Relaxed structures: Hf3NbO8

In Hf3NbO8, every Hf atom was replaced by Si, Ti or Ge. Each began in the structure of Hf3NbO8, and the atoms and the lattice relaxed within its symmetry.

Hf3NbO8 (Cmmm), unstable to distortion according to a learned potential, relaxed in LDA (our DFT code):
{"group": "Cmmm", "cell": {"a": 7.051, "b": 9.944, "c": 3.524}, "sites": [["Hf", "2c", 0, 0.5, 0.5], ["Hf", "4e", 0.25, 0.25, 0], ["Nb", "2d", 0, 0, 0.5], ["O", "4i", 0, 0.1221, 0], ["O", "4i", 0, 0.3742, 0], ["O", "8q", 0.248, 0.1244, 0.5]]}

Hf3NbO8 (Cmmm), unstable to distortion according to a learned potential, relaxed in WC (SIESTA):
{"group": "Cmmm", "cell": {"a": 7.106, "b": 10.03, "c": 3.554}, "sites": [["Hf", "2c", 0, 0.5, 0.5], ["Hf", "4e", 0.25, 0.25, 0], ["Nb", "2d", 0, 0, 0.5], ["O", "4i", 0, 0.1228, 0], ["O", "4i", 0, 0.3743, 0], ["O", "8q", 0.2486, 0.1247, 0.5]]}

Si3NbO8 (Cmmm), unstable to distortion according to a learned potential, relaxed in LDA (our DFT code):
{"group": "Cmmm", "cell": {"a": 7.781, "b": 9.59, "c": 2.736}, "sites": [["Nb", "2d", 0, 0, 0.5], ["O", "4i", 0, 0.1563, 0], ["O", "4i", 0, 0.388, 0], ["O", "8q", 0.2471, 0.1302, 0.5], ["Si", "2c", 0, 0.5, 0.5], ["Si", "4e", 0.25, 0.25, 0]]}

Si3NbO8 (Cmmm), unstable to distortion according to a learned potential, relaxed in r2SCAN (our DFT code) (doubtful: it relaxed to a cell whose proportions differ from the given one's by over 8%):
{"group": "Cmmm", "cell": {"a": 8.491, "b": 9.917, "c": 2.658}, "sites": [["Nb", "2d", 0, 0, 0.5], ["O", "4i", 0, 0.1515, 0], ["O", "4i", 0, 0.3901, 0], ["O", "8q", 0.2462, 0.1355, 0.5], ["Si", "2c", 0, 0.5, 0.5], ["Si", "4e", 0.25, 0.25, 0]]}

Si3NbO8 (Cmmm), unstable to distortion according to a learned potential, relaxed in WC (SIESTA):
{"group": "Cmmm", "cell": {"a": 7.836, "b": 9.669, "c": 2.784}, "sites": [["Nb", "2d", 0, 0, 0.5], ["O", "4i", 0, 0.1551, 0], ["O", "4i", 0, 0.3867, 0], ["O", "8q", 0.2476, 0.1289, 0.5], ["Si", "2c", 0, 0.5, 0.5], ["Si", "4e", 0.25, 0.25, 0]]}

Ti3NbO8 (Cmmm), spin-polarized, unstable to distortion according to a learned potential, relaxed in PBEsol (VASP):
{"group": "Cmmm", "cell": {"a": 6.798, "b": 9.658, "c": 3.431}, "sites": [["Nb", "2d", 0, 0, 0.5], ["O", "4i", 0, 0.1241, 0], ["O", "4i", 0, 0.3742, 0], ["O", "8q", 0.2485, 0.1257, 0.5], ["Ti", "2c", 0, 0.5, 0.5], ["Ti", "4e", 0.25, 0.25, 0]]}

Ti3NbO8 (Cmmm), spin-polarized, unstable to distortion according to a learned potential, relaxed in LDA (our DFT code):
{"group": "Cmmm", "cell": {"a": 6.728, "b": 9.568, "c": 3.402}, "sites": [["Nb", "2d", 0, 0, 0.5], ["O", "4i", 0, 0.1246, 0], ["O", "4i", 0, 0.3745, 0], ["O", "8q", 0.2493, 0.1259, 0.5], ["Ti", "2c", 0, 0.5, 0.5], ["Ti", "4e", 0.25, 0.25, 0]]}

Ti3NbO8 (Cmmm), spin-polarized, unstable to distortion according to a learned potential, relaxed in r2SCAN (our DFT code):
{"group": "Cmmm", "cell": {"a": 6.819, "b": 9.691, "c": 3.442}, "sites": [["Nb", "2d", 0, 0, 0.5], ["O", "4i", 0, 0.1242, 0], ["O", "4i", 0, 0.3741, 0], ["O", "8q", 0.2484, 0.1257, 0.5], ["Ti", "2c", 0, 0.5, 0.5], ["Ti", "4e", 0.25, 0.25, 0]]}

Ti3NbO8 (Cmmm), spin-polarized, unstable to distortion according to a learned potential, relaxed in WC (SIESTA):
{"group": "Cmmm", "cell": {"a": 6.81, "b": 9.68, "c": 3.441}, "sites": [["Nb", "2d", 0, 0, 0.5], ["O", "4i", 0, 0.1247, 0], ["O", "4i", 0, 0.3745, 0], ["O", "8q", 0.2494, 0.1259, 0.5], ["Ti", "2c", 0, 0.5, 0.5], ["Ti", "4e", 0.25, 0.25, 0]]}

Ge3NbO8 (Cmmm), unstable to distortion according to a learned potential, relaxed in LDA (our DFT code):
{"group": "Cmmm", "cell": {"a": 7.473, "b": 9.686, "c": 3.064}, "sites": [["Ge", "2c", 0, 0.5, 0.5], ["Ge", "4e", 0.25, 0.25, 0], ["Nb", "2d", 0, 0, 0.5], ["O", "4i", 0, 0.1373, 0], ["O", "4i", 0, 0.3788, 0], ["O", "8q", 0.2459, 0.1228, 0.5]]}

Ge3NbO8 (Cmmm), unstable to distortion according to a learned potential, relaxed in r2SCAN (our DFT code):
{"group": "Cmmm", "cell": {"a": 7.788, "b": 9.814, "c": 3.002}, "sites": [["Ge", "2c", 0, 0.5, 0.5], ["Ge", "4e", 0.25, 0.25, 0], ["Nb", "2d", 0, 0, 0.5], ["O", "4i", 0, 0.1397, 0], ["O", "4i", 0, 0.3805, 0], ["O", "8q", 0.245, 0.1244, 0.5]]}

Ge3NbO8 (Cmmm), unstable to distortion according to a learned potential, relaxed in WC (SIESTA):
{"group": "Cmmm", "cell": {"a": 7.578, "b": 9.832, "c": 3.14}, "sites": [["Ge", "2c", 0, 0.5, 0.5], ["Ge", "4e", 0.25, 0.25, 0], ["Nb", "2d", 0, 0, 0.5], ["O", "4i", 0, 0.1329, 0], ["O", "4i", 0, 0.3767, 0], ["O", "8q", 0.2449, 0.1214, 0.5]]}

Ge3NbO8 (Cmmm), held on the lattice of Hf3NbO8, relaxed in PBEsol (VASP):
{"group": "Cmmm", "cell": {"a": 7.085, "b": 9.992, "c": 3.54}, "sites": [["Ge", "2c", 0, 0.5, 0.5], ["Ge", "4e", 0.25, 0.25, 0], ["Nb", "2d", 0, 0, 0.5], ["O", "4i", 0, 0.1237, 0], ["O", "4i", 0, 0.3768, 0], ["O", "8q", 0.248, 0.1233, 0.5]]}

Ge3NbO8 (Cmmm), held on the lattice of Hf3NbO8, relaxed in LDA (our DFT code):
{"group": "Cmmm", "cell": {"a": 7.052, "b": 9.945, "c": 3.524}, "sites": [["Ge", "2c", 0, 0.5, 0.5], ["Ge", "4e", 0.25, 0.25, 0], ["Nb", "2d", 0, 0, 0.5], ["O", "4i", 0, 0.1239, 0], ["O", "4i", 0, 0.3769, 0], ["O", "8q", 0.2481, 0.1233, 0.5]]}

Ge3NbO8 (Cmmm), held on the lattice of Hf3NbO8, relaxed in r2SCAN (our DFT code):
{"group": "Cmmm", "cell": {"a": 7.139, "b": 10.064, "c": 3.563}, "sites": [["Ge", "2c", 0, 0.5, 0.5], ["Ge", "4e", 0.25, 0.25, 0], ["Nb", "2d", 0, 0, 0.5], ["O", "4i", 0, 0.1237, 0], ["O", "4i", 0, 0.3769, 0], ["O", "8q", 0.2485, 0.1233, 0.5]]}

Ge3NbO8 (Cmmm), held on the lattice of Hf3NbO8, relaxed in WC (SIESTA):
{"group": "Cmmm", "cell": {"a": 7.107, "b": 10.03, "c": 3.554}, "sites": [["Ge", "2c", 0, 0.5, 0.5], ["Ge", "4e", 0.25, 0.25, 0], ["Nb", "2d", 0, 0, 0.5], ["O", "4i", 0, 0.1225, 0], ["O", "4i", 0, 0.3765, 0], ["O", "8q", 0.2469, 0.123, 0.5]]}
